Crystal record: V4Os3Co (P4/mmm)

V4Os3Co was modelled from V4Ru3Co (P4/mmm) by replacing Ru by Os.

Structure relaxed by PBEsol in the program Quantum ESPRESSO. Also run on that structure: r2SCAN (VASP). Relaxed separately: the machine-learned potential SevenNet-0.

Computing times, on virtual CPUs of a shared Intel Xeon server
Method | k-points | One run
PBEsol (Quantum ESPRESSO) | 13×13×4 | 3.7 min on 16 CPUs
r2SCAN (VASP) | 13×13×4 | not given
SevenNet-0 | n/a | under 1 s on 1 CPU
One run is the wall time to compute the 8-atom cell from scratch, at fixed geometry with those k-points, plus any analysis of its bands, orbitals and charges, which differs between methods.

The density of states is a broadened average over interpolated bands, and can be 20% or more from the value at the Fermi level itself. The spins were started parallel, and another order may lie lower.

data_V4Os3Co
_symmetry_space_group_name_H-M 'P4/mmm'
_symmetry_Int_Tables_number 123
_cell_length_a 2.988
_cell_length_b 2.988
_cell_length_c 11.541
_cell_angle_alpha 90
_cell_angle_beta 90
_cell_angle_gamma 90
loop_
_atom_site_label
_atom_site_fract_x
_atom_site_fract_y
_atom_site_fract_z
V1 0 0 0.1125
V2 0 0 0.3694
Co1 0.5 0.5 0
Os1 0.5 0.5 0.5
Os2 0.5 0.5 0.2396

Property | PBEsol | SevenNet-0 | r2SCAN
Formation energy (eV/atom) | −0.197 | −0.266 | n/a
Spin moment per atom (μB) | 0.20 | n/a | 0.52
Volume per atom (Å³) | 12.88 | 13.40 | n/a
Bulk modulus (GPa) | n/a | 267 | n/a
Density of states at E_F (states/eV per atom) | 1.16 | n/a | 0.74

It has no band gap in PBEsol, and the states at the Fermi level are mainly V d.

At 0 K, SevenNet-0 finds it unstable, with imaginary vibration in a supercell of 32 atoms (down to 91i cm⁻¹).